Relaxed structures: MnBi2Te4

In a sheet of MnBi2Te4, every Mn atom was replaced by Zn, Ge or Pb. Each began in the structure of MnBi2Te4, and the atoms and the in-plane lattice relaxed within its symmetry.

A sheet of ZnBi2Te4, unstable to distortion according to a learned potential, relaxed in PBE (VASP):
7
Lattice="-4.3461 0 0 2.1731 -3.7638 0 0 0 23.7435" pbc="T T F"
Te 0 0 6.458
Bi 0 -2.509 8.203
Te -2.173 -1.255 10.351
Zn 0 0 11.872
Te 0 -2.509 13.393
Bi -2.173 -1.255 15.54
Te 0 0 17.286

A sheet of PbBi2Te4, relaxed in PBE (VASP):
7
Lattice="-4.4821 0 0 2.241 -3.8816 0 0 0 24.3845" pbc="T T F"
Te 0 0 6.489
Bi 0 -2.588 8.17
Te -2.241 -1.294 10.213
Pb 0 0 12.192
Te 0 -2.588 14.172
Bi -2.241 -1.294 16.214
Te 0 0 17.896

A sheet of ZnBi2Te4, held on the lattice of MnBi2Te4, relaxed in PBE (VASP):
7
Lattice="-4.3414 0 0 2.1707 -3.7598 0 0 0 23.7964" pbc="T T F"
Te 0 0 6.479
Bi 0 -2.507 8.226
Te -2.171 -1.253 10.376
Zn 0 0 11.898
Te 0 -2.507 13.421
Bi -2.171 -1.253 15.57
Te 0 0 17.318
